Relaxed structures: Y3Sc4AlN8

One point defect at a time was put into Y3Sc4AlN8: Sc vacancy (site 1 of 4); Y vacancy (site 2 of 3); Sc-on-Y antisite (site 3 of 3). The perfect cell has 32 atoms. Its lattice was held, and the atoms relaxed.

A neutral Sc vacancy (site 1 of 4) in Y3Sc4AlN8 (P2), 32-atom cell, relaxed in r2SCAN (VASP):
31
Lattice="3.7531 0 5.298 0 -6.5217 0 7.6072 0 -5.3695" pbc="T T T"
N 8.424 -4.795 -4.018
N 5.729 -3.388 -3.99
Sc 3.804 -6.417 -2.685
Al 6.829 -4.863 -2.741
Sc 3.804 -3.299 -2.685
Y 6.681 -1.617 -2.722
N 1.931 -6.427 -1.361
N 7.469 -6.326 -1.412
N 4.645 -4.833 -1.351
N 7.567 -3.392 -1.434
N 4.725 -1.685 -1.371
N 10.457 -1.853 -1.317
Sc 8.539 -4.879 -0.075
Y 8.528 -1.616 -0.114
Y 0 -6.495 0
Y 5.68 -6.441 -0.036
Sc 2.821 -4.879 0.003
Sc 0 -3.316 0
Sc 5.68 -3.304 -0.036
Y 2.832 -1.616 0.043
N 0.904 -1.853 1.246
N 9.429 -6.427 1.29
N 3.891 -6.326 1.34
N 6.716 -4.833 1.28
N 6.635 -1.685 1.3
N 3.794 -3.392 1.362
Sc 1.877 -3.387 2.649
Al 4.532 -4.863 2.669
Y 4.68 -1.617 2.651
N 2.937 -4.795 3.947
N 5.631 -3.388 3.919

A neutral Sc vacancy (site 1 of 4) in Y3Sc4AlN8 (P2), 32-atom cell, relaxed in PBEsol (VASP):
31
Lattice="3.7289 0 5.2658 0 -6.475 0 7.5522 0 -5.3325" pbc="T T T"
N 5.635 -6.375 -3.973
N 8.379 -4.764 -4.003
N 5.678 -3.358 -3.962
Sc 3.776 -6.373 -2.666
Al 6.724 -4.829 -2.719
Sc 3.776 -3.267 -2.666
Y 6.638 -1.604 -2.698
N 7.422 -6.294 -1.384
N 4.633 -4.8 -1.357
N 7.514 -3.362 -1.412
N 4.694 -1.676 -1.364
N 10.386 -1.844 -1.308
Sc 8.477 -4.841 -0.075
Y 8.47 -1.604 -0.104
Y 0 -6.447 0
Y 5.641 -6.398 -0.033
Sc 2.804 -4.841 0.008
Sc 0 -3.293 0
Sc 5.641 -3.272 -0.033
Y 2.811 -1.604 0.037
N 0.895 -1.844 1.241
N 3.859 -6.294 1.318
N 6.649 -4.8 1.291
N 3.767 -3.362 1.346
N 6.588 -1.676 1.297
Sc 1.864 -3.371 2.633
Y 4.644 -1.604 2.631
Al 4.557 -4.829 2.653
N 5.646 -6.375 3.907
N 2.902 -4.764 3.936
N 5.603 -3.358 3.895

A neutral Y vacancy (site 2 of 3) in Y3Sc4AlN8 (P2), 32-atom cell, spin-polarized, relaxed in r2SCAN (VASP):
31
Lattice="3.7531 0 5.298 0 -6.5217 0 7.6072 0 -5.3695" pbc="T T T"
N 5.698 -6.392 -3.962
N 5.753 -3.404 -3.992
N 8.514 -1.691 -3.96
Al 6.644 -4.867 -2.703
Y 6.644 -1.653 -2.703
Sc 3.771 -3.291 -2.646
N 7.589 -6.392 -1.443
N 10.358 -4.853 -1.378
N 4.701 -4.845 -1.384
N 7.534 -3.404 -1.414
N 4.773 -1.691 -1.446
Sc 8.52 -4.889 -0.054
Y 8.52 -1.655 -0.054
Y 0.095 -6.51 -0.011
Y 5.585 -6.51 -0.024
Sc 2.84 -4.823 -0.018
Sc 0.042 -3.314 -0.002
Sc 5.638 -3.314 -0.034
N 6.682 -4.853 1.271
N 0.979 -4.845 1.349
N 6.619 -1.679 1.31
N 3.887 -3.502 1.411
N 3.795 -6.242 1.491
Sc 1.909 -6.458 2.628
Sc 7.524 -6.458 2.634
Al 4.717 -4.871 2.631
Sc 1.909 -3.291 2.611
Y 4.717 -1.665 2.631
N 5.639 -6.242 3.772
N 5.546 -3.502 3.851
N 2.814 -1.679 3.952

A neutral Y vacancy (site 2 of 3) in Y3Sc4AlN8 (P2), 32-atom cell, spin-polarized, relaxed in PBEsol (VASP) (doubtful):
31
Lattice="3.7289 0 5.2658 0 -6.475 0 7.5522 0 -5.3325" pbc="T T T"
N 5.708 -3.375 -3.972
N 5.656 -6.35 -3.94
N 8.455 -1.681 -3.932
Al 6.596 -4.836 -2.683
Y 6.596 -1.644 -2.683
Sc 3.739 -6.423 -2.64
Sc 3.736 -3.261 -2.62
N 7.537 -6.35 -1.426
N 4.657 -4.809 -1.367
N 10.285 -4.821 -1.366
N 7.485 -3.375 -1.394
N 4.737 -1.681 -1.434
Sc 8.461 -4.853 -0.05
Y 8.461 -1.645 -0.05
Y 0.099 -6.466 -0.012
Y 5.542 -6.466 -0.022
Sc 2.82 -4.791 -0.017
Sc 0.055 -3.281 -0.003
Sc 5.586 -3.281 -0.031
N 0.984 -4.809 1.334
N 6.637 -4.821 1.266
N 6.573 -1.664 1.309
N 3.856 -3.465 1.4
N 3.763 -6.209 1.479
Sc 1.902 -6.423 2.607
Al 4.685 -4.836 2.616
Sc 1.905 -3.261 2.587
Y 4.685 -1.651 2.616
N 5.606 -6.209 3.753
N 5.514 -3.465 3.833
N 2.797 -1.664 3.923

A neutral Sc-on-Y antisite (site 3 of 3) in Y3Sc4AlN8 (P2), 32-atom cell, relaxed in r2SCAN (VASP):
32
Lattice="3.7531 0 5.298 0 -6.5217 0 7.6072 0 -5.3695" pbc="T T T"
Y 7.595 -6.475 -5.35
Sc 7.591 -3.3 -5.343
N 8.532 -4.847 -3.989
N 5.767 -3.356 -3.967
N 8.514 -1.682 -3.994
N 5.699 -6.433 -3.933
Sc 3.83 -6.451 -2.691
Sc 9.457 -6.451 -2.714
Al 6.644 -4.856 -2.703
Sc 3.836 -3.3 -2.697
Sc 9.452 -3.3 -2.708
Sc 6.644 -1.662 -2.703
N 7.588 -6.433 -1.473
N 4.755 -4.847 -1.416
N 10.385 -4.85 -1.417
N 7.52 -3.356 -1.438
N 4.773 -1.682 -1.411
N 10.395 -1.682 -1.409
Y 5.692 -6.475 -0.055
Sc 8.52 -4.874 -0.054
Sc 5.696 -3.3 -0.063
Y 8.52 -1.646 -0.054
Sc 2.84 -4.879 -0.018
Y 2.84 -1.657 -0.018
N 6.656 -4.85 1.31
N 3.823 -3.397 1.329
N 6.646 -1.682 1.302
N 3.745 -6.404 1.368
Al 4.717 -4.853 2.631
Y 4.717 -1.652 2.631
N 5.689 -6.404 3.894
N 5.61 -3.397 3.933

A neutral Sc-on-Y antisite (site 3 of 3) in Y3Sc4AlN8 (P2), 32-atom cell, relaxed in PBEsol (VASP):
32
Lattice="3.7289 0 5.2658 0 -6.475 0 7.5522 0 -5.3325" pbc="T T T"
Y 7.541 -6.424 -5.313
Sc 7.536 -3.264 -5.308
N 8.483 -4.823 -3.964
N 8.448 -1.68 -3.965
N 5.657 -6.388 -3.91
N 5.72 -3.321 -3.941
Sc 3.802 -6.395 -2.67
Sc 9.391 -6.395 -2.696
Al 6.596 -4.828 -2.683
Sc 3.809 -3.266 -2.681
Sc 9.383 -3.266 -2.685
Sc 6.596 -1.656 -2.683
N 7.536 -6.388 -1.456
N 4.71 -4.823 -1.402
N 10.305 -4.824 -1.404
N 7.473 -3.321 -1.425
N 4.745 -1.68 -1.401
N 10.328 -1.691 -1.393
Y 5.651 -6.424 -0.053
Sc 8.461 -4.838 -0.05
Sc 5.657 -3.264 -0.057
Y 8.461 -1.628 -0.05
Sc 2.82 -4.841 -0.017
Y 2.82 -1.645 -0.017
N 6.617 -4.824 1.304
N 3.794 -3.362 1.313
N 6.593 -1.691 1.293
N 3.717 -6.357 1.364
Al 4.685 -4.828 2.616
Y 4.685 -1.643 2.616
N 5.652 -6.357 3.869
N 5.576 -3.362 3.919
